Crystal record: BaNiAuGa2 (P4/nmm)

The starting structure is that of SrAu2Al2 (P4/nmm), with the Au on one of its sites replaced by Ni, Sr replaced by Ba, and Al replaced by Ga.

Method
VASP relaxed the atoms and the lattice in PBE, with PBE PAW potentials (Ni_pv, Ga_d, Ba_sv_GW, Au), a 520 eV cutoff, Gaussian smearing of 0.1 eV and 6×6×3 k-points along the computed cell's own vectors. The spins are collinear and spin–orbit coupling is left out, so no moment has an orbital part. An atom's moment is the part within a sphere round it, so the atoms' moments needn't add up to the cell's.

Computing times, on virtual CPUs of a shared Intel Xeon server
Method | k-points | Work | Runs | Total CPU time
PBE (VASP) | 6×6×3 | 1 cell of 10 atoms, relaxed | 5 | 3.8 h
A total includes any relaxation, mostly from another method's geometry, and further runs for band edges, spin states, other properties or references, whose cells and meshes can differ.

The PBE formation energy is against the pure elements, each relaxed by the same method, and has no fitted corrections. In a test on known compounds, such values lay typically 0.05 eV per atom from measured enthalpies, and over 0.18 in one case of ten. It doesn't show whether the crystal is stable against other compounds.

Structure
The crystal is tetragonal, P4/nmm (No. 129, origin choice 1), with a = 4.491 Å, c = 10.716 Å. These and the sites are of the conventional cell, and the computed one has 10 atoms.

Element | Site | Position | Spin moment in PBE (μB)
Ni | 2a | 0, 0, 0 | 0.00
Ga | 2b | 0, 0, 1/2 | 0.00
Ga | 2c | 1/2, 0, 0.0919 | 0.00
Ba | 2c | 0, 1/2, 0.2346 | 0.00
Au | 2c | 1/2, 0, 0.3599 | 0.00

Results
Net spin moment of the 10-atom cell: PBE gives 0.00 μB
Formation energy: PBE gives −0.465 eV/atom
Volume: PBE gives 21.61 Å³ per atom

In PBE the state given has no atom with a moment of 0.1 μB or more, and no gap or one of under 0.1 eV. Its spins started with sizes of 1.5 μB on Ni. The crystal was first relaxed from a start with parallel spins, and two other patterns of signs were then tried at that geometry. Both ended with much the same moments as the first. An order that wasn't tried may lie lower. The relaxation kept the symmetry of the atoms and their starting spins. Any distortions of under 0.02 Å were then averaged out.